Crystal record: Bi4GaAlSb6 (Pm)

This crystal was built from In4GaAlSb6 (Pm; itself made from InSb by substitution) by replacing In by Bi.

How was it computed?
VASP relaxed the cell in r2SCAN, with PBE PAW potentials (Al, Ga_d, Sb, Bi_d), a 450 eV cutoff, Gaussian smearing of 0.1 eV. A copy was also relaxed with PBE (VASP).

Computing times, on virtual CPUs of a shared server
Method | k-points | One run
r2SCAN (VASP) | 4×7×3 | not given
r2SCAN (GPAW) | 4×7×3 | 23 min on 8 CPUs
PBE (VASP) | 4×7×3 | not given
revTPSS (VASP) | 4×7×3 | not given
One run is the wall time to compute the 12-atom cell from scratch, at fixed geometry with those k-points, plus any analysis of its bands, orbitals and charges, which differs between methods.

An atom moved by 1.6 Å as the cell relaxed, so its bonds may not be those that it was built with. The cell's proportions changed by 57% as it relaxed. A machine-learned potential finds that this structure, once disturbed, distorts and gains at least 12 meV per atom. The density of states is a broadened average over interpolated bands, and can be 20% or more from the value at the Fermi level itself.

Where are the atoms?
data_Bi4GaAlSb6
_symmetry_space_group_name_H-M 'Pm'
_symmetry_Int_Tables_number 6
_cell_length_a 7.686
_cell_length_b 4.349
_cell_length_c 11.901
_cell_angle_alpha 90
_cell_angle_beta 103.08
_cell_angle_gamma 90
loop_
_atom_site_label
_atom_site_fract_x
_atom_site_fract_y
_atom_site_fract_z
Al1 0.1405 0 0.7014
Ga1 0.7768 0 0.3255
Bi1 0.9839 0 0.0296
Bi2 0.4782 0.5 0.0185
Bi3 0.6715 0.5 0.6893
Bi4 0.2949 0.5 0.3536
Sb1 0.9112 0.5 0.2359
Sb2 0.4273 0 0.2182
Sb3 0.2769 0.5 0.6101
Sb4 0.6195 0 0.8873
Sb5 0.8099 0 0.5583
Sb6 0.1093 0.5 0.8721

What does the calculation predict?
Property | r2SCAN | PBE
Formation energy (eV/atom) | 0.040 | 0.047
Volume per atom (Å³) | 32.30 | 32.92
Density of states within 0.4 eV of E_F (states/eV per atom) | 0.28 | 0.33

It has no band gap in r2SCAN, and the states at the Fermi level are mainly Sb p and Bi p.

What is known of its stability?
At 0 K, the machine-learned potential PET-OMat-S finds it unstable, with imaginary vibration at the zone centre (down to 29i cm⁻¹). In r2SCAN it is unstable against its elements.